Relaxed structures: Ga2InP2As

A uniaxial stress strained Ga2InP2As along [100]. Positive strain is tensile. Indices refer to the conventional cell of the ordered crystal (Imm2). The atoms and the rest of the lattice relaxed, so that the only stress is the imposed one.

Ga2InP2As (Imm2), -0.8% uniaxial strain along [100], relaxed in PBEsol:
{"group": "Imm2", "cell": {"a": 3.946, "b": 12.01, "c": 5.684}, "sites": [["As", "2b", 0, 0.5, 0.2201], ["Ga", "4d", 0, 0.3264, 0.9959], ["In", "2a", 0, 0, 0.0133], ["P", "4d", 0, 0.176, 0.2624]]}

Ga2InP2As (Imm2), -1.6% uniaxial strain along [100], relaxed in PBEsol:
{"group": "Imm2", "cell": {"a": 3.914, "b": 12.012, "c": 5.705}, "sites": [["As", "2b", 0, 0.5, 0.2195], ["Ga", "4d", 0, 0.3264, 0.9964], ["In", "2a", 0, 0, 0.0141], ["P", "4d", 0, 0.1761, 0.2618]]}

Ga2InP2As (Imm2), -2.4% uniaxial strain along [100], relaxed in PBEsol:
{"group": "Imm2", "cell": {"a": 3.882, "b": 12.016, "c": 5.725}, "sites": [["As", "2a", 0, 0, 0.2189], ["Ga", "4d", 0, 0.1735, 0.9969], ["In", "2b", 0, 0.5, 0.0149], ["P", "4d", 0, 0.3239, 0.2612]]}

Ga2InP2As (Imm2), -2.4% uniaxial strain along [100], other dimensions held, relaxed in PBEsol:
{"group": "Imm2", "cell": {"a": 3.882, "b": 12.008, "c": 5.664}, "sites": [["As", "2a", 0, 0, 0.2185], ["Ga", "4d", 0, 0.1735, 0.9968], ["In", "2b", 0, 0.5, 0.0152], ["P", "4d", 0, 0.3239, 0.2612]]}
